Relaxed structures: Zr4NiCo

In Zr4NiCo, every Co atom was replaced by Cu, Ru or Pd. Each began in the structure of Zr4NiCo, and the atoms and the lattice relaxed within its symmetry.

Zr4NiCu (I422), relaxed in r2SCAN+rVV10 (our DFT code):
{"group": "I422", "cell": {"a": 6.559, "c": 5.145}, "sites": [["Cu", "2b", 0, 0, 0.5], ["Ni", "2a", 0, 0, 0], ["Zr", "8j", 0.1609, 0.3391, 0.25]]}

Zr4NiRu (I422), relaxed in PBEsol (our DFT code):
{"group": "I422", "cell": {"a": 6.392, "c": 5.451}, "sites": [["Ni", "2a", 0, 0, 0], ["Ru", "2b", 0, 0, 0.5], ["Zr", "8j", 0.1675, 0.3325, 0.25]]}

Zr4NiRu (I422), relaxed in mBEEF (VASP):
{"group": "I422", "cell": {"a": 6.388, "c": 5.608}, "sites": [["Ni", "2a", 0, 0, 0], ["Ru", "2b", 0, 0, 0.5], ["Zr", "8j", 0.1727, 0.3273, 0.25]]}

Zr4NiRu (I422), relaxed in r2SCAN+rVV10 (our DFT code):
{"group": "I422", "cell": {"a": 6.406, "c": 5.585}, "sites": [["Ni", "2a", 0, 0, 0], ["Ru", "2b", 0, 0, 0.5], ["Zr", "8j", 0.1714, 0.3286, 0.25]]}

Zr4NiRu (I422), relaxed in HSE06 (our DFT code):
{"group": "I422", "cell": {"a": 6.383, "c": 5.679}, "sites": [["Ni", "2a", 0, 0, 0], ["Ru", "2b", 0, 0, 0.5], ["Zr", "8j", 0.1755, 0.3245, 0.25]]}

Zr4NiPd (I422), relaxed in r2SCAN+rVV10 (our DFT code):
{"group": "I422", "cell": {"a": 6.58, "c": 5.281}, "sites": [["Ni", "2a", 0, 0, 0], ["Pd", "2b", 0, 0, 0.5], ["Zr", "8j", 0.1604, 0.3396, 0.25]]}
